Relaxed structures: PdSeS

One point defect at a time was put into PdSeS: Pd vacancy; Pd interstitial. The perfect cell has 24 atoms. Its lattice was held, and the atoms relaxed.

A neutral Pd vacancy in PdSeS (Pca21), 24-atom cell, relaxed in PBEsol (VASP):
23
Lattice="-5.7194 5.6326 0 5.7194 5.6326 0 0 5.6326 -7.3368" pbc="T T T"
Pd 0.017 9.903 -7.321
Pd -2.839 12.633 -7.331
Pd 2.876 12.636 -7.319
Pd 0.021 15.535 -7.295
S -0.674 6.411 -6.691
S -3.538 10.487 -6.686
S 2.201 10.499 -6.7
S -0.654 12.068 -6.673
Se -0.679 9.255 -4.587
Se 2.187 7.679 -4.402
Se -3.44 7.587 -4.245
Se 5.139 9.34 -4.159
Pd -0.016 12.634 -3.663
Pd -2.859 9.884 -3.621
Pd 2.83 9.883 -3.563
S 0.596 10.431 -3.211
S 3.509 6.451 -3.127
S 0.747 4.802 -2.772
S -2.241 6.376 -2.85
Se 0.622 1.997 -0.734
Se -2.238 3.621 -0.718
Se 0.644 7.659 -0.712
Se -2.198 9.267 -0.706

A neutral Pd interstitial in PdSeS (Pca21), 24-atom cell, relaxed in PBEsol (VASP):
25
Lattice="-5.7194 5.6326 0 5.7194 5.6326 0 0 5.6326 -7.3368" pbc="T T T"
Pd 0.233 9.954 -7.275
Pd 3.084 12.631 -7.305
S -3.35 10.567 -6.806
S -0.456 6.418 -6.717
S -0.512 12.084 -6.679
S 2.388 10.515 -6.605
Pd 0.738 4.849 -5.051
Se 4.785 8.858 -4.571
Se 2.176 7.545 -4.218
Se -3.521 7.649 -4.165
Se -0.645 9.199 -4.185
Pd 2.808 9.807 -3.51
Pd -0.021 12.567 -3.409
Pd -0.007 6.984 -3.318
Pd -2.827 9.838 -3.272
S -2.196 6.318 -2.881
S 0.692 4.808 -2.763
S 3.537 6.394 -2.817
S 0.685 10.428 -2.817
Se 0.829 2.092 -0.726
Se -1.971 3.6 -0.705
Se 0.839 7.615 -0.717
Se -2.07 9.311 -0.729
Pd 0.254 9.982 -0.304
Pd -2.627 7.023 -0.125
